Cubic Eu2Cl3F from first principles

Eu2Cl3F was modelled from EuF2 (Fm-3m) by replacing 75% of the F by Cl in an ordered pattern.

How was it computed?
The geometry is from PBEsol (VASP, 520 eV cutoff) under symmetry constraints. Values from the machine-learned potential SevenNet-l3i5 follow a separate relaxation.

Computing times, on virtual CPUs of a shared server
Method | k-points | One run
PBEsol (VASP) | 5×5×5 | 6.5 min on 16 CPUs
SevenNet-l3i5 | n/a | under 1 s on 1 CPU
One run is the wall time to compute the 12-atom cell from scratch, at fixed geometry with those k-points, plus any analysis of its bands, orbitals and charges, which differs between methods.

A machine-learned potential finds that this structure, once disturbed, distorts and gains at least 98 meV per atom. PBEsol: Without U the 4f levels lie too near the Fermi level. The spins were started parallel, and another order may lie lower.

What does the calculation predict?
Method | Band gap (eV) | Formation energy (eV/atom) | Spin moment per atom (μB) | Volume per atom (Å³)
PBEsol | 0.51 | −2.646 | 2.33 | 24.19
SevenNet-l3i5 | n/a | −2.674 | n/a | 25.85

In PBEsol the valence edge is mainly Eu f; the conduction edge is mainly Eu s, Eu d and Cl s.

What is known of its stability?
At 0 K, SevenNet-l3i5 finds it unstable against strain.

Where are the atoms?
The crystal is cubic, Pn-3m (No. 224, origin choice 1), with a = 6.622 Å. Its sites are Cl 6d (0, 0, 1/2); F 2a (0, 0, 0); Eu 4b (1/4, 1/4, 1/4). Eu has 6 Cl at 2.87 and 2 F at 2.87 Å.